Relaxed structures: HgZn5Te6

One point defect at a time was put into HgZn5Te6: Zn vacancy (site 2 of 3); Te vacancy (site 2 of 3); Zn interstitial. The perfect cell has 24 atoms. Its lattice was held, and the atoms relaxed.

HgZn5Te6 (P-4m2), relaxed in r2SCAN+D3(BJ)-ATM:
{"group": "P-4m2", "cell": {"a": 4.349, "c": 18.538}, "sites": [["Hg", "1c", 0.5, 0.5, 0.5], ["Te", "2g", 0, 0.5, 0.2431], ["Te", "2g", 0, 0.5, 0.5955], ["Te", "2g", 0, 0.5, 0.919], ["Zn", "1a", 0, 0, 0], ["Zn", "2e", 0, 0, 0.3243], ["Zn", "2f", 0.5, 0.5, 0.1621]]}

A neutral Zn vacancy (site 2 of 3) in HgZn5Te6 (P-4m2), 24-atom cell, spin-polarized, relaxed in r2SCAN:
23
Lattice="4.3699 -4.3699 0 -4.3699 -4.3699 0 0 4.3699 -18.6247" pbc="T T T"
Zn 0 -4.37 -18.516
Zn 0 0 -18.516
Te 0.004 -2.185 -17.037
Te -0.004 2.185 -17.037
Zn 2.185 -2.185 -15.528
Te -2.185 -0.085 -14.184
Te 2.185 0.085 -14.184
Zn 0 -4.37 -12.71
Zn 0 0 -12.71
Te 0.02 -2.185 -11.148
Te -0.02 2.185 -11.148
Hg -2.185 -2.185 -9.398
Hg 2.185 -2.185 -9.338
Te -2.185 -4.356 -7.556
Te 2.185 -4.383 -7.556
Zn 0 -4.37 -6.037
Zn 0 0 -6.037
Te 0 -6.555 -4.511
Te 0 -2.185 -4.511
Zn -2.185 -2.185 -2.967
Zn 2.185 -2.185 -2.971
Te -2.185 -4.373 -1.459
Te 2.185 -4.367 -1.459

A neutral Zn vacancy (site 2 of 3) in HgZn5Te6 (P-4m2), 24-atom cell, spin-polarized, relaxed in PBEsol:
23
Lattice="4.337 -4.337 0 -4.337 -4.337 0 0 4.337 -18.4544" pbc="T T T"
Zn 0 -4.337 -18.304
Zn 0 0 -18.304
Te -0.093 -2.169 -16.821
Te 0.093 2.169 -16.821
Zn 2.169 -2.169 -15.452
Te -2.169 -0.111 -14.105
Te 2.169 0.111 -14.105
Zn 0 -4.337 -12.624
Zn 0 0 -12.624
Te 0.026 -2.169 -11.072
Te -0.026 2.169 -11.072
Hg -2.169 -2.169 -9.34
Hg 2.169 -2.169 -9.262
Te 2.169 -4.356 -7.499
Te -2.169 -4.318 -7.499
Zn 0 -4.337 -5.983
Zn 0 0 -5.983
Te -0.006 -6.506 -4.458
Te 0.006 -2.169 -4.458
Zn -2.169 -2.169 -2.93
Zn 2.169 -2.169 -2.907
Te -2.169 -4.327 -1.412
Te 2.169 -4.347 -1.412

A neutral Zn vacancy (site 2 of 3) in HgZn5Te6 (P-4m2), 24-atom cell, spin-polarized, relaxed in r2SCAN+D3(BJ)-ATM:
23
Lattice="4.3495 -4.3495 0 -4.3495 -4.3495 0 0 4.3495 -18.5377" pbc="T T T"
Zn 0 -4.349 -18.412
Zn 0 0 -18.412
Te -0.029 -2.175 -16.931
Te 0.029 2.175 -16.931
Zn 2.175 -2.175 -15.475
Te -2.175 -0.099 -14.143
Te 2.175 0.099 -14.143
Zn 0 -4.349 -12.667
Zn 0 0 -12.667
Te 0.025 -2.175 -11.111
Te -0.025 2.175 -11.111
Hg -2.175 -2.175 -9.369
Hg 2.175 -2.175 -9.293
Te 2.175 -4.367 -7.523
Te -2.175 -4.332 -7.523
Zn 0 -4.349 -6.006
Zn 0 0 -6.006
Te -0.002 -6.524 -4.484
Te 0.002 -2.175 -4.484
Zn -2.175 -2.175 -2.949
Zn 2.175 -2.175 -2.942
Te 2.175 -4.352 -1.438
Te -2.175 -4.347 -1.438

A neutral Te vacancy (site 2 of 3) in HgZn5Te6 (P-4m2), 24-atom cell, relaxed in r2SCAN:
23
Lattice="4.3699 -4.3699 0 -4.3699 -4.3699 0 0 4.3699 -18.6247" pbc="T T T"
Zn -0.15 0.037 -18.56
Zn 4.232 0.104 -18.492
Te -0.081 2.238 -17.022
Te -0.345 -2.058 -16.916
Zn 1.991 -1.619 -15.96
Zn -2.577 -1.71 -14.968
Te 2.306 0.091 -14.054
Zn 0.552 -4.85 -13.245
Zn 0.597 -0.189 -12.123
Te 0.154 -2.558 -11.271
Te 0.015 2.119 -11.144
Hg -2.065 -2.26 -9.489
Hg 2.15 -2.268 -9.287
Te 2.199 -4.497 -7.574
Te -2.194 -4.399 -7.582
Zn -0.015 -4.423 -6.071
Zn -0.009 -0.021 -6.045
Te -0.077 -6.571 -4.501
Te -0.054 -2.214 -4.528
Zn -2.25 -2.152 -2.997
Zn 2.092 -2.158 -2.959
Te -2.331 -4.311 -1.443
Te 2.068 -4.343 -1.436

A neutral Te vacancy (site 2 of 3) in HgZn5Te6 (P-4m2), 24-atom cell, relaxed in PBEsol:
23
Lattice="4.337 -4.337 0 -4.337 -4.337 0 0 4.337 -18.4544" pbc="T T T"
Zn -0.149 0.035 -18.38
Zn 4.194 0.099 -18.307
Te -0.067 2.218 -16.849
Te -0.36 -2.042 -16.742
Zn 1.975 -1.602 -15.802
Zn -2.529 -1.682 -14.834
Te 2.31 0.113 -13.915
Zn 0.571 -4.777 -13.123
Zn 0.585 -0.188 -12.011
Te 0.138 -2.559 -11.18
Te 0.005 2.125 -11.057
Hg -2.071 -2.267 -9.408
Hg 2.134 -2.262 -9.225
Te 2.186 -4.473 -7.522
Te -2.179 -4.379 -7.524
Zn -0.009 -4.392 -6.027
Zn -0.01 -0.022 -5.994
Te -0.08 -6.522 -4.462
Te -0.054 -2.203 -4.491
Zn -2.234 -2.138 -2.971
Zn 2.073 -2.141 -2.926
Te -2.319 -4.277 -1.42
Te 2.051 -4.314 -1.416

A neutral Te vacancy (site 2 of 3) in HgZn5Te6 (P-4m2), 24-atom cell, relaxed in r2SCAN+D3(BJ)-ATM:
23
Lattice="4.3495 -4.3495 0 -4.3495 -4.3495 0 0 4.3495 -18.5377" pbc="T T T"
Zn -0.147 0.032 -18.468
Zn 4.209 0.09 -18.392
Te -0.07 2.214 -16.925
Te -0.343 -2.055 -16.826
Zn 1.987 -1.63 -15.866
Zn -2.528 -1.691 -14.907
Te 2.306 0.097 -13.986
Zn 0.576 -4.8 -13.193
Zn 0.576 -0.179 -12.08
Te 0.142 -2.546 -11.233
Te 0.001 2.125 -11.11
Hg -2.072 -2.247 -9.453
Hg 2.129 -2.25 -9.254
Te 2.188 -4.474 -7.546
Te -2.188 -4.374 -7.548
Zn -0.015 -4.403 -6.046
Zn -0.011 -0.021 -6.015
Te -0.081 -6.54 -4.478
Te -0.055 -2.208 -4.506
Zn -2.242 -2.148 -2.981
Zn 2.08 -2.151 -2.939
Te -2.323 -4.295 -1.427
Te 2.059 -4.33 -1.424

A neutral Zn interstitial in HgZn5Te6 (P-4m2), 24-atom cell, relaxed in r2SCAN:
25
Lattice="4.3699 -4.3699 0 -4.3699 -4.3699 0 0 4.3699 -18.6247" pbc="T T T"
Zn -0.007 -0.117 -18.593
Zn 0.007 4.253 -18.593
Te -0.008 -2.312 -17.099
Te 0.008 2.058 -17.099
Zn -2.185 -2.379 -15.593
Zn 2.185 -2.337 -15.622
Te -2.185 -0.17 -14.15
Te 2.185 -0.195 -14.07
Zn 0 -4.619 -12.561
Zn 0 -0.249 -12.561
Te -0.082 -2.421 -10.961
Te 0.082 1.949 -10.961
Hg -2.185 -0.056 -10.761
Zn -2.185 -2.21 -9.213
Hg 2.185 -1.939 -9.11
Te 2.185 -4.44 -7.454
Te -2.185 -4.158 -7.414
Zn 0.038 -4.381 -5.945
Zn -0.038 -0.011 -5.945
Te -0.023 -6.573 -4.449
Te 0.023 -2.203 -4.449
Zn -2.185 -2.242 -2.98
Zn 2.185 -2.25 -2.929
Te 2.185 -4.453 -1.455
Te -2.185 -4.429 -1.466

A neutral Zn interstitial in HgZn5Te6 (P-4m2), 24-atom cell, relaxed in PBEsol:
25
Lattice="4.337 -4.337 0 -4.337 -4.337 0 0 4.337 -18.4544" pbc="T T T"
Zn -0.006 -0.111 -18.426
Zn 0.006 4.226 -18.426
Te -0.011 -2.285 -16.944
Te 0.011 2.052 -16.944
Zn 2.169 -2.299 -15.486
Zn -2.169 -2.339 -15.449
Te -2.169 -0.142 -14.017
Te 2.169 -0.171 -13.942
Zn -0.008 -4.546 -12.444
Zn 0.008 -0.209 -12.444
Te -0.077 -2.364 -10.841
Te 0.077 1.973 -10.841
Hg -2.169 -0.043 -10.695
Zn -2.169 -2.227 -9.136
Hg 2.169 -1.995 -8.97
Te 2.169 -4.457 -7.401
Te -2.169 -4.147 -7.346
Zn 0.033 -4.371 -5.895
Zn -0.033 -0.034 -5.895
Te -0.029 -6.543 -4.415
Te 0.029 -2.206 -4.415
Zn -2.169 -2.235 -2.965
Zn 2.169 -2.24 -2.898
Te -2.169 -4.395 -1.456
Te 2.169 -4.429 -1.447

A neutral Zn interstitial in HgZn5Te6 (P-4m2), 24-atom cell, relaxed in r2SCAN+D3(BJ)-ATM:
25
Lattice="4.3495 -4.3495 0 -4.3495 -4.3495 0 0 4.3495 -18.5377" pbc="T T T"
Zn -0.007 -0.125 -18.505
Zn 0.007 4.224 -18.505
Te -0.009 -2.309 -17.017
Te 0.009 2.04 -17.017
Zn 2.175 -2.335 -15.552
Zn -2.175 -2.381 -15.517
Te -2.175 -0.177 -14.085
Te 2.175 -0.208 -14.001
Zn 0.003 -4.616 -12.505
Zn -0.003 -0.267 -12.505
Te -0.107 -2.424 -10.909
Te 0.107 1.926 -10.909
Hg -2.175 -0.043 -10.702
Hg 2.175 -1.839 -9.159
Zn -2.175 -2.168 -9.113
Te 2.175 -4.367 -7.43
Te -2.175 -4.136 -7.36
Zn 0.048 -4.369 -5.916
Zn -0.048 -0.019 -5.916
Te -0.021 -6.548 -4.426
Te 0.021 -2.198 -4.426
Zn -2.175 -2.238 -2.964
Zn 2.175 -2.243 -2.915
Te -2.175 -4.413 -1.457
Te 2.175 -4.437 -1.447
